Relaxed structures: In2GaAlO6

One point defect at a time was put into In2GaAlO6: O vacancy (site 1 of 2); Al vacancy. The perfect cell has 40 atoms. Its lattice was held, and the atoms relaxed.

A neutral O vacancy (site 1 of 2) in In2GaAlO6 (R3), 40-atom cell, relaxed in PBEsol (VASP):
39
Lattice="5.2093 3.0076 -4.5299 0 -6.0152 -4.5299 -5.2093 3.0076 -4.5299" pbc="T T T"
Ga 0.07 0.031 -11.601
O 0.991 -1.253 -10.264
O -1.57 -0.27 -10.263
O 0.603 1.468 -10.245
Al -2.611 -1.517 -9.257
Al 2.597 -1.476 -9.325
Al -0.014 2.979 -9.309
In 0.008 -0.012 -8.659
O -3.213 -0.06 -8.074
O -3.522 -2.705 -8.046
O 1.641 -2.714 -8.019
O -1.09 -1.697 -8.038
O 4.106 -1.725 -8.032
O 2.024 -0.108 -8.019
O -0.938 1.756 -7.983
O 1.502 2.79 -8.003
O -0.564 4.405 -8.025
Ga -0.054 -3.02 -7.098
Ga -2.663 1.526 -7.132
Ga 2.6 1.477 -7.069
In 2.601 -1.548 -6.342
In -0.008 3.006 -6.325
In -2.434 -1.21 -6.128
O 0.98 -4.254 -5.737
O -1.572 -3.227 -5.744
O 0.58 -1.506 -5.698
O 3.563 0.239 -5.697
O -4.18 1.262 -5.718
O 0.998 1.254 -5.697
O -2.021 2.901 -5.711
O 3.161 2.971 -5.715
Al 0.11 -0.032 -4.665
In -0.021 -3.037 -4.124
In -2.651 1.506 -4.084
In 2.635 1.548 -4.081
O -0.896 -1.223 -3.455
O -0.631 1.353 -3.527
O 1.525 -0.137 -3.448
In -0.022 0.003 -1.733
